Computed properties of TaNb3W3C7 (P3m1)

TaNb3W3C7 was built from TaNb3W3N7 (P3m1; itself made from NbN by substitution) by replacing N by C.

How was it computed?
We optimised the atoms and lattice with plane-wave PBEsol, keeping the symmetry. For comparison we relaxed it with the machine-learned potential PET-OMAD-S.

Computing times, on virtual CPUs of a shared Intel Xeon (Granite Rapids) server
Method | k-points | One run
PBEsol | 13×13×2 | 1.7 min on 1 CPU
r2SCAN+SOC | 13×13×2 | 9.7 min on 2 CPUs
PET-OMAD-S | n/a | under 1 s on 1 CPU
One run is the wall time to compute the 14-atom cell from scratch, at fixed geometry with those k-points, plus any analysis of its bands, orbitals and charges, which differs between methods.

The density of states is a broadened average over interpolated bands, and can be 20% or more from the value at the Fermi level itself. The formation energy's elemental references include diamond-cubic C.

Where are the atoms?
data_TaNb3W3C7
_symmetry_space_group_name_H-M 'P3m1'
_symmetry_Int_Tables_number 156
_cell_length_a 2.964
_cell_length_b 2.964
_cell_length_c 19.96
_cell_angle_alpha 90
_cell_angle_beta 90
_cell_angle_gamma 120
loop_
_atom_site_label
_atom_site_fract_x
_atom_site_fract_y
_atom_site_fract_z
C1 0 0 0.9975
C2 0 0 0.146
C3 0 0 0.2825
C4 0 0 0.4311
C5 0 0 0.5673
C6 0 0 0.7146
C7 0 0 0.861
Nb1 0.3333 0.6667 0.0717
Nb2 0.3333 0.6667 0.3569
Nb3 0.3333 0.6667 0.6424
Ta1 0.3333 0.6667 0.7861
W1 0.3333 0.6667 0.2143
W2 0.3333 0.6667 0.4993
W3 0.3333 0.6667 0.9293

What does the calculation predict?
Formation energy (eV/atom): PBEsol gives −0.232, PET-OMAD-S gives −0.287
Volume per atom (Å³): PBEsol gives 10.85, PET-OMAD-S gives 10.86
Bulk modulus (GPa): PET-OMAD-S gives 302
Density of states within 0.4 eV of E_F (states/eV per atom): PBEsol gives 0.53

It has no band gap in PBEsol, and the states at the Fermi level are mainly Nb d and W d.

What is known of its stability?
At 0 K, PET-OMAD-S finds no imaginary vibration in a supercell of 56 atoms.